Crystal record: YSc3Sb4 (Pm-3m)

This crystal was modelled from YSb (Fm-3m) by replacing 75% of the Y by Sc in an ordered pattern.

PBEsol: plane-wave DFT (VASP), gave the structure
PET-OMAD-S: machine-learned potential, relaxed for itself

Computing times, on virtual CPUs of a shared server
Method | k-points | One run
PBEsol (VASP) | 6×6×6 | 1.7 min on 1 CPU
PET-OMAD-S | n/a | under 1 s on 1 CPU
One run is the wall time to compute the 8-atom cell from scratch, at fixed geometry with those k-points, plus any analysis of its bands, orbitals and charges, which differs between methods.

The thermal expansion is from quasi-harmonic theory to first order, for the perfect crystal. Against 85 measured crystals, PBEsol's mean coefficient was typically 8% off in insulators and 12% in metals, mostly too low, and one time in ten a quarter off or more. The phonons were computed in supercells, with k-meshes of their own. The learned potential's expansion is only a rough guide: typically 10% off PBEsol's, and at times a third or more. The heat capacity is that of harmonic phonons and any free electrons at the static lattice, with the work of expansion. Against 97 measured crystals, PBEsol's heat capacity was typically 1.5% off, and one time in ten 5% or more.

The crystal is cubic (Pm-3m). Its primitive cell in fractional coordinates:
a, b, c = 5.898, 5.898, 5.898 Å; α, β, γ = 90°, 90°, 90°
Sc 0.5 0.5 0.5
Sc 0.5 0 0
Sc 0 0.5 0
Y 0 0 0.5
Sb 0 0 0
Sb 0 0.5 0.5
Sb 0.5 0 0.5
Sb 0.5 0.5 0

Method | Formation energy (eV/atom) | Volume per atom (Å³) | Mean linear thermal expansion coefficient at 300 K (10⁻⁶/K) | Heat capacity at constant pressure at 300 K (J/(K·mol of atoms))
PBEsol | −1.007 | 25.65 | 11.1 | 24.2
PET-OMAD-S | −1.020 | 25.63 | 9.8 | 24.2

It has no band gap in PBEsol.

At 0 K, PBEsol finds no imaginary vibration at the zone centre. Its PBEsol energy of mixing from YSb and ScSb in the Fm-3m structure is +28 meV/atom.